Relaxed structures: W2MoC3

The amount of P in W2MoC3 was varied, by putting it in place of one C atom (next to 3 Mo and 3 W) in cells of 24 and 12 atoms. In each cell the atoms and the lattice relaxed.

W2MoC3 (P-6m2), relaxed in revTPSS (VASP):
{"group": "P-6m2", "cell": {"a": 2.898, "c": 8.497}, "sites": [["C", "1c", "1/3", "2/3", 0], ["C", "2h", "1/3", "2/3", 0.3332], ["Mo", "1b", 0, 0, 0.5], ["W", "2g", 0, 0, 0.1669]]}

P substituting for C (next to 3 Mo and 3 W) in W2MoC3 (P-6m2), 8.33% P, relaxed in r2SCAN (VASP):
{"group": "P3m1", "cell": {"a": 5.892, "c": 8.605}, "sites": [["C", "1a", 0, 0, 0.6684], ["C", "1a", 0, 0, 0.9984], ["C", "3d", 0.0023, 0.5012, 0.9971], ["C", "3d", 0.0023, 0.5012, 0.6697], ["C", "3d", 0.5016, 0.0033, 0.3327], ["Mo", "1b", "1/3", "2/3", 0.5], ["Mo", "3d", 0.3469, 0.1734, 0.5065], ["P", "1a", 0, 0, 0.3362], ["W", "1b", "1/3", "2/3", 0.1668], ["W", "1b", "1/3", "2/3", 0.8328], ["W", "3d", 0.3313, 0.1657, 0.8328], ["W", "3d", 0.3452, 0.1726, 0.1603]]}

P substituting for C (next to 3 Mo and 3 W) in W2MoC3 (P-6m2), 8.33% P, relaxed in PBE (VASP):
{"group": "P3m1", "cell": {"a": 5.905, "c": 8.631}, "sites": [["C", "1a", 0, 0, 0.668], ["C", "1a", 0, 0, 0.9985], ["C", "3d", 0.0024, 0.5012, 0.997], ["C", "3d", 0.0024, 0.5012, 0.6695], ["C", "3d", 0.5016, 0.0033, 0.333], ["Mo", "1b", "1/3", "2/3", 0.5], ["Mo", "3d", 0.3473, 0.1736, 0.5067], ["P", "1a", 0, 0, 0.3366], ["W", "1b", "1/3", "2/3", 0.167], ["W", "1b", "1/3", "2/3", 0.8327], ["W", "3d", 0.3313, 0.1657, 0.8327], ["W", "3d", 0.3454, 0.1727, 0.1602]]}

P substituting for C (next to 3 Mo and 3 W) in W2MoC3 (P-6m2), 16.7% P, relaxed in r2SCAN (VASP):
12
Lattice="1.479 2.5617 0 1.479 -2.5617 0 0 0 -17.5051" pbc="T T T"
C 1.479 -0.854 -17.319
W 0 0 -15.897
C 1.479 -0.854 -14.499
Mo 0 0 -13.077
C 1.479 -0.854 -11.67
W 0 0 -10.264
C 1.479 -0.854 -8.845
W 0 0 -7.433
C 1.479 -0.854 -6.025
Mo 0 0 -4.623
P 1.479 -0.854 -2.924
W 0 0 -1.208

P substituting for C (next to 3 Mo and 3 W) in W2MoC3 (P-6m2), 16.7% P, relaxed in PBE (VASP):
12
Lattice="1.4816 2.5663 0 1.4816 -2.5663 0 0 0 -17.5748" pbc="T T T"
C 1.482 -0.855 -17.379
W 0 0 -15.954
C 1.482 -0.855 -14.549
Mo 0 0 -13.128
C 1.482 -0.855 -11.719
W 0 0 -10.307
C 1.482 -0.855 -8.885
W 0 0 -7.466
C 1.482 -0.855 -6.055
Mo 0 0 -4.651
P 1.482 -0.855 -2.939
W 0 0 -1.205

P substituting for C (next to 3 Mo and 3 W) in W2MoC3 (P-6m2), 16.7% P, relaxed in revTPSS (VASP):
12
Lattice="1.4682 2.543 0 1.4682 -2.543 0 0 0 -17.518" pbc="T T T"
C 1.468 -0.848 -17.319
W 0 0 -15.906
C 1.468 -0.848 -14.506
Mo 0 0 -13.085
C 1.468 -0.848 -11.675
W 0 0 -10.271
C 1.468 -0.848 -8.857
W 0 0 -7.447
C 1.468 -0.848 -6.043
Mo 0 0 -4.638
P 1.468 -0.848 -2.924
W 0 0 -1.197
